RbBa2AgBr6 (R3)

This crystal was modelled from NaCa2AgBr6 (R3) by replacing Ca by Ba, then replacing Na by Rb.

How was it computed?
Structure relaxed by r2SCAN in our DFT code. Also run on that structure: the hybrid HSE06 (VASP). Relaxed separately: PBEsol (our DFT code).

Computing times, on virtual CPUs of a shared Intel Xeon server
Method | k-points | One run
r2SCAN (our DFT code) | 4×4×4 | 3.2 min on 1 CPU
PBEsol (our DFT code) | 4×4×4 | 88 s on 1 CPU
mBEEF (VASP) | 4×4×4 | not given
r2SCAN+SOC (our DFT code) | 4×4×4 | 2.2 min on 4 CPUs
DD-RSH-CAM (VASP) | 2×2×2 | not given
HSE06 (VASP) | 2×2×2 | not given
One run is the wall time to compute the 10-atom cell from scratch, at fixed geometry with those k-points, plus any analysis of its bands, orbitals and charges, which differs between methods. One run of DD-RSH-CAM (VASP) leaves out the run for its permittivity.

The formation energy's elemental references include the Br2 molecule.

Where are the atoms?
data_RbBa2AgBr6
_symmetry_space_group_name_H-M 'R3'
_symmetry_Int_Tables_number 146
_cell_length_a 8.059
_cell_length_b 8.059
_cell_length_c 21.286
_cell_angle_alpha 90
_cell_angle_beta 90
_cell_angle_gamma 120
loop_
_atom_site_label
_atom_site_fract_x
_atom_site_fract_y
_atom_site_fract_z
Rb1 0 0 0.993
Ba1 0 0 0.1977
Ba2 0 0 0.7069
Br1 0.0337 0.3372 0.1035
Br2 0.3187 0.3803 0.2636
Ag1 0 0 0.5049

What does the calculation predict?
Property | Method and value
Band gap (eV) | r2SCAN gives 3.73, HSE06 gives 4.52, PBEsol gives 3.05
Formation energy (eV/atom) | r2SCAN gives −2.045, PBEsol gives −1.805
Volume per atom (Å³) | r2SCAN gives 39.91, PBEsol gives 38.06
Mean static permittivity | r2SCAN gives 6.8, PBEsol gives 7.3
Bulk modulus (GPa) | PBEsol gives 20
Harmonic-mean electron mass (m_e) | r2SCAN gives 0.428, PBEsol gives 0.391

In r2SCAN the gap is nearly direct; the valence edge is mainly Br p and Ag d. The hybrid DD-RSH-CAM in the program VASP disagrees on the band gap, giving 6.46 eV.

What is known of its stability?
At 0 K, r2SCAN finds no imaginary vibration at the zone centre.